Relaxed structures: Hf4TiS10

One point defect at a time was put into Hf4TiS10: S vacancy (site 1 of 5); S vacancy (site 2 of 5); S interstitial. The perfect cell has 45 atoms. Its lattice was held, and the atoms relaxed.

A neutral S vacancy (site 1 of 5) in Hf4TiS10 (P-3m1), 45-atom cell, relaxed in r2SCAN+D3(BJ):
{"group": "P31m", "cell": {"a": 6.221, "c": 29.154}, "sites": [["Hf", "3c", 0, "1/3", 0.1962], ["Hf", "3c", 0, 0.3333, 0.3991], ["Hf", "3c", 0, 0.3335, 0.6017], ["Hf", "3c", 0, 0.3834, 0.8011], ["S", "1a", 0, 0, 0.0448], ["S", "1a", 0, 0, 0.2461], ["S", "1a", 0, 0, 0.449], ["S", "1a", 0, 0, 0.6516], ["S", "2b", "1/3", "2/3", 0.0447], ["S", "2b", "1/3", "2/3", 0.2461], ["S", "2b", "1/3", "2/3", 0.449], ["S", "2b", "1/3", "2/3", 0.6519], ["S", "2b", "1/3", "2/3", 0.8553], ["S", "3c", 0, 0.6667, 0.552], ["S", "3c", 0, 0.6667, 0.1464], ["S", "3c", 0, 0.6667, 0.3493], ["S", "3c", 0, 0.6678, 0.9533], ["S", "3c", 0, 0.6985, 0.7549], ["Ti", "3c", 0, 0.3329, 0.9995]]}

A neutral S vacancy (site 1 of 5) in Hf4TiS10 (P-3m1), 45-atom cell, relaxed in rVV10:
{"group": "P31m", "cell": {"a": 6.288, "c": 29.087}, "sites": [["Hf", "3c", 0, 0.617, 0.1989], ["Hf", "3c", 0, 0.6664, 0.3983], ["Hf", "3c", 0, 0.6667, 0.601], ["Hf", "3c", 0, "2/3", 0.8036], ["S", "1a", 0, 0, 0.3477], ["S", "1a", 0, 0, 0.5502], ["S", "1a", 0, 0, 0.7529], ["S", "1a", 0, 0, 0.9546], ["S", "2b", "1/3", "2/3", 0.1439], ["S", "2b", "1/3", "2/3", 0.3473], ["S", "2b", "1/3", "2/3", 0.5502], ["S", "2b", "1/3", "2/3", 0.7529], ["S", "2b", "1/3", "2/3", 0.9548], ["S", "3c", 0, 0.3019, 0.2459], ["S", "3c", 0, 0.3319, 0.0475], ["S", "3c", 0, 0.3333, 0.6515], ["S", "3c", 0, 0.3333, 0.8541], ["S", "3c", 0, 0.3333, 0.4488], ["Ti", "3c", 0, 0.6673, 0.0007]]}

A neutral S vacancy (site 1 of 5) in Hf4TiS10 (P-3m1), 45-atom cell, relaxed in r2SCAN+D3(BJ)-ATM:
{"group": "P31m", "cell": {"a": 6.228, "c": 29.392}, "sites": [["Hf", "3c", 0, "1/3", 0.1962], ["Hf", "3c", 0, 0.3333, 0.399], ["Hf", "3c", 0, 0.3335, 0.6018], ["Hf", "3c", 0, 0.3836, 0.801], ["S", "1a", 0, 0, 0.0444], ["S", "1a", 0, 0, 0.2457], ["S", "1a", 0, 0, 0.4486], ["S", "1a", 0, 0, 0.6513], ["S", "2b", "1/3", "2/3", 0.0443], ["S", "2b", "1/3", "2/3", 0.2457], ["S", "2b", "1/3", "2/3", 0.4486], ["S", "2b", "1/3", "2/3", 0.6515], ["S", "2b", "1/3", "2/3", 0.8548], ["S", "3c", 0, 0.6667, 0.5525], ["S", "3c", 0, 0.6667, 0.1469], ["S", "3c", 0, 0.6667, 0.3497], ["S", "3c", 0, 0.6676, 0.9536], ["S", "3c", 0, 0.6986, 0.7553], ["Ti", "3c", 0, 0.3329, 0.9994]]}

A neutral S vacancy (site 2 of 5) in Hf4TiS10 (P-3m1), 45-atom cell, spin-polarized, relaxed in r2SCAN+D3(BJ):
{"group": "P31m", "cell": {"a": 6.221, "c": 29.154}, "sites": [["Hf", "3c", 0, 0.6665, 0.1966], ["Hf", "3c", 0, 0.6666, 0.8032], ["Hf", "3c", 0, "2/3", 0.3988], ["Hf", "3c", 0, 0.6667, 0.601], ["S", "1a", 0, 0, 0.147], ["S", "1a", 0, 0, 0.349], ["S", "1a", 0, 0, 0.5512], ["S", "1a", 0, 0, 0.7535], ["S", "2b", "1/3", "2/3", 0.1467], ["S", "2b", "1/3", "2/3", 0.349], ["S", "2b", "1/3", "2/3", 0.5512], ["S", "2b", "1/3", "2/3", 0.7535], ["S", "2b", "1/3", "2/3", 0.9536], ["S", "3c", 0, 0.297, 0.0435], ["S", "3c", 0, 0.3329, 0.8532], ["S", "3c", 0, 0.3333, 0.4486], ["S", "3c", 0, "1/3", 0.6509], ["S", "3c", 0, 0.3334, 0.2464], ["Ti", "3c", 0, 0.6054, 0.0035]]}

A neutral S vacancy (site 2 of 5) in Hf4TiS10 (P-3m1), 45-atom cell, spin-polarized, relaxed in rVV10:
{"group": "P31m", "cell": {"a": 6.288, "c": 29.087}, "sites": [["Hf", "3c", 0, "1/3", 0.399], ["Hf", "3c", 0, 0.3333, 0.6011], ["Hf", "3c", 0, 0.3334, 0.1968], ["Hf", "3c", 0, 0.3335, 0.8032], ["S", "1a", 0, 0, 0.2474], ["S", "1a", 0, 0, 0.4496], ["S", "1a", 0, 0, 0.6517], ["S", "1a", 0, 0, 0.8536], ["S", "2b", "1/3", "2/3", 0.0472], ["S", "2b", "1/3", "2/3", 0.2473], ["S", "2b", "1/3", "2/3", 0.4496], ["S", "2b", "1/3", "2/3", 0.6517], ["S", "2b", "1/3", "2/3", 0.854], ["S", "3c", 0, 0.6666, 0.7527], ["S", "3c", 0, 0.6667, 0.3483], ["S", "3c", 0, "2/3", 0.5505], ["S", "3c", 0, 0.6672, 0.1461], ["S", "3c", 0, 0.7033, 0.9562], ["Ti", "3c", 0, 0.3957, 0.9968]]}

A neutral S vacancy (site 2 of 5) in Hf4TiS10 (P-3m1), 45-atom cell, spin-polarized, relaxed in r2SCAN+D3(BJ)-ATM:
{"group": "P31m", "cell": {"a": 6.228, "c": 29.392}, "sites": [["Hf", "3c", 0, 0.6666, 0.1966], ["Hf", "3c", 0, 0.6667, 0.8032], ["Hf", "3c", 0, "2/3", 0.3988], ["Hf", "3c", 0, "2/3", 0.601], ["S", "1a", 0, 0, 0.1474], ["S", "1a", 0, 0, 0.3494], ["S", "1a", 0, 0, 0.5516], ["S", "1a", 0, 0, 0.7538], ["S", "2b", "1/3", "2/3", 0.1471], ["S", "2b", "1/3", "2/3", 0.3494], ["S", "2b", "1/3", "2/3", 0.5516], ["S", "2b", "1/3", "2/3", 0.7539], ["S", "2b", "1/3", "2/3", 0.9541], ["S", "3c", 0, 0.297, 0.0433], ["S", "3c", 0, 0.333, 0.8527], ["S", "3c", 0, "1/3", 0.4482], ["S", "3c", 0, 0.3333, 0.6504], ["S", "3c", 0, 0.3334, 0.246], ["Ti", "3c", 0, 0.6053, 0.0036]]}

A neutral S interstitial in Hf4TiS10 (P-3m1), 45-atom cell, relaxed in r2SCAN+D3(BJ):
46
Lattice="5.3873 -3.1103 0 0 -6.2207 0 0 0 -29.1542" pbc="T T T"
Ti 0.007 -6.21 -29.106
Ti 3.598 -6.21 -29.106
Ti 1.802 -3.099 -29.106
S 1.803 -7.223 -27.784
S 0.007 -4.113 -27.784
S 3.599 -4.113 -27.784
S 3.699 -8.318 -24.921
S 1.903 -5.207 -24.921
S 0.108 -2.097 -24.921
Hf 0.109 -6.245 -23.472
Hf 3.7 -6.245 -23.472
Hf 1.905 -3.135 -23.472
S 1.906 -7.283 -22.022
S 0.11 -4.172 -22.022
S 3.702 -4.172 -22.022
S 3.825 -8.392 -19.118
S 2.025 -5.279 -19.117
S 0.234 -2.17 -19.118
Hf 0.234 -6.318 -17.667
Hf 3.825 -6.318 -17.673
Hf 2.03 -3.208 -17.667
S 2.033 -7.361 -16.223
S 0.226 -4.24 -16.214
S 3.833 -4.245 -16.223
S 1.168 -5.944 -13.292
S 2.195 -4.162 -13.291
S 3.468 -8.106 -12.817
S 5.219 -5.074 -12.817
Hf 3.194 -5.926 -11.701
Hf 5.053 -2.938 -11.242
Hf 1.535 -2.81 -11.241
S 5.12 -7.039 -10.013
S 1.632 -6.959 -9.937
S 3.307 -4.058 -9.937
S 3.489 -8.183 -7.038
S 1.692 -5.072 -7.035
S 5.285 -5.073 -7.038
Hf 5.285 -9.222 -5.587
Hf 3.491 -6.111 -5.588
Hf 1.694 -3 -5.587
S 1.696 -7.148 -4.138
S 5.288 -7.149 -4.138
S 3.492 -4.039 -4.138
S 3.596 -8.258 -1.274
S 1.8 -5.147 -1.274
S 0.005 -2.037 -1.274

A neutral S interstitial in Hf4TiS10 (P-3m1), 45-atom cell, relaxed in rVV10:
46
Lattice="5.4457 -3.1441 0 0 -6.2882 0 0 0 -29.0868" pbc="T T T"
Ti 3.661 -6.334 -29.037
Ti 1.846 -3.19 -29.038
Ti 0.03 -0.046 -29.038
S 1.81 -7.286 -27.697
S 5.441 -7.286 -27.697
S 3.626 -4.142 -27.697
S 3.733 -8.399 -24.881
S 1.918 -5.254 -24.881
S 0.103 -2.11 -24.881
Hf 0.104 -6.304 -23.413
Hf 3.735 -6.304 -23.413
Hf 1.919 -3.16 -23.413
S 1.921 -7.352 -21.946
S 0.106 -4.208 -21.946
S 3.736 -4.208 -21.946
S 3.858 -8.478 -19.1
S 2.038 -5.331 -19.099
S 0.228 -2.188 -19.1
Hf 0.228 -6.382 -17.63
Hf 3.858 -6.382 -17.637
Hf 2.043 -3.238 -17.63
S 2.048 -7.437 -16.169
S 0.218 -4.28 -16.159
S 3.868 -4.287 -16.17
S 1.189 -6.012 -13.286
S 2.231 -4.202 -13.285
S 3.525 -8.189 -12.81
S 5.286 -5.14 -12.81
Hf 3.235 -5.989 -11.68
Hf 5.114 -2.965 -11.206
Hf 1.556 -2.839 -11.204
S 5.193 -7.12 -9.956
S 1.662 -7.036 -9.89
S 3.356 -4.103 -9.89
S 3.533 -8.274 -7.044
S 1.717 -5.13 -7.04
S 5.348 -5.131 -7.044
Hf 5.348 -9.325 -5.575
Hf 3.534 -6.18 -5.575
Hf 1.719 -3.035 -5.575
S 1.72 -7.228 -4.108
S 5.351 -7.229 -4.108
S 3.535 -4.085 -4.108
S 3.612 -8.34 -1.293
S 1.797 -5.196 -1.293
S 5.427 -5.196 -1.293

A neutral S interstitial in Hf4TiS10 (P-3m1), 45-atom cell, relaxed in r2SCAN+D3(BJ)-ATM:
46
Lattice="5.3932 -3.1138 0 0 -6.2276 0 0 0 -29.3924" pbc="T T T"
Ti 0.002 -6.212 -29.344
Ti 3.597 -6.212 -29.343
Ti 1.799 -3.098 -29.344
S 1.807 -7.231 -28.02
S 0.009 -4.117 -28.02
S 3.604 -4.117 -28.02
S 3.704 -8.328 -25.113
S 1.907 -5.214 -25.113
S 0.109 -2.1 -25.113
Hf 0.11 -6.253 -23.663
Hf 3.705 -6.253 -23.663
Hf 1.908 -3.139 -23.663
S 1.909 -7.291 -22.214
S 0.111 -4.178 -22.214
S 3.707 -4.178 -22.214
S 3.83 -8.402 -19.265
S 2.029 -5.285 -19.264
S 0.235 -2.173 -19.265
Hf 0.235 -6.326 -17.814
Hf 3.83 -6.325 -17.819
Hf 2.033 -3.212 -17.814
S 2.036 -7.369 -16.369
S 3.837 -4.25 -16.37
S 0.228 -4.246 -16.362
S 1.168 -5.95 -13.388
S 2.197 -4.167 -13.388
S 3.47 -8.116 -12.908
S 5.223 -5.079 -12.908
Hf 3.196 -5.932 -11.796
Hf 5.058 -2.942 -11.335
Hf 1.537 -2.813 -11.333
S 5.126 -7.048 -10.107
S 1.633 -6.967 -10.03
S 3.31 -4.063 -10.03
S 3.493 -8.193 -7.083
S 1.694 -5.078 -7.08
S 5.291 -5.079 -7.083
Hf 5.291 -9.232 -5.632
Hf 3.494 -6.118 -5.633
Hf 1.696 -3.003 -5.632
S 1.698 -7.156 -4.183
S 5.293 -7.157 -4.183
S 3.495 -4.043 -4.183
S 3.602 -8.267 -1.274
S 1.804 -5.154 -1.274
S 0.006 -2.04 -1.274
